Relaxed structures: Te2As2S

Hydrostatic pressure was applied to Te2As2S. The atoms and the lattice relaxed at each pressure.

Te2As2S (R-3m), relaxed in rev-vdW-DF2 (VASP):
{"group": "R-3m", "cell": {"a": 3.925, "c": 28.752}, "sites": [["As", "6c", 0, 0, 0.3875], ["S", "3a", 0, 0, 0], ["Te", "6c", 0, 0, 0.2216]]}

Te2As2S (R-3m), relaxed in r2SCAN+D3(BJ) (VASP):
{"group": "R-3m", "cell": {"a": 3.893, "c": 29.023}, "sites": [["As", "6c", 0, 0, 0.3867], ["S", "3a", 0, 0, 0], ["Te", "6c", 0, 0, 0.2238]]}

Te2As2S (R-3m), at 1 GPa, relaxed in rev-vdW-DF2 (VASP):
{"group": "R-3m", "cell": {"a": 3.907, "c": 28.263}, "sites": [["As", "6c", 0, 0, 0.3881], ["S", "3a", 0, 0, 0], ["Te", "6c", 0, 0, 0.22]]}

Te2As2S (R-3m), at 1 GPa, relaxed in r2SCAN+D3(BJ) (VASP):
{"group": "R-3m", "cell": {"a": 3.876, "c": 28.507}, "sites": [["As", "6c", 0, 0, 0.3874], ["S", "3a", 0, 0, 0], ["Te", "6c", 0, 0, 0.2221]]}

Te2As2S (R-3m), at 2 GPa, relaxed in rev-vdW-DF2 (VASP):
{"group": "R-3m", "cell": {"a": 3.891, "c": 27.921}, "sites": [["As", "6c", 0, 0, 0.3884], ["S", "3a", 0, 0, 0], ["Te", "6c", 0, 0, 0.2189]]}

Te2As2S (R-3m), at 2 GPa, relaxed in r2SCAN+D3(BJ) (VASP):
{"group": "R-3m", "cell": {"a": 3.86, "c": 28.133}, "sites": [["As", "6c", 0, 0, 0.3878], ["S", "3a", 0, 0, 0], ["Te", "6c", 0, 0, 0.2209]]}

Te2As2S (R-3m), at 4 GPa, relaxed in rev-vdW-DF2 (VASP):
{"group": "R-3m", "cell": {"a": 3.859, "c": 27.437}, "sites": [["As", "6c", 0, 0, 0.3888], ["S", "3a", 0, 0, 0], ["Te", "6c", 0, 0, 0.2175]]}

Te2As2S (R-3m), at 4 GPa, relaxed in r2SCAN+D3(BJ) (VASP):
{"group": "R-3m", "cell": {"a": 3.831, "c": 27.571}, "sites": [["As", "6c", 0, 0, 0.3882], ["S", "3a", 0, 0, 0], ["Te", "6c", 0, 0, 0.2193]]}
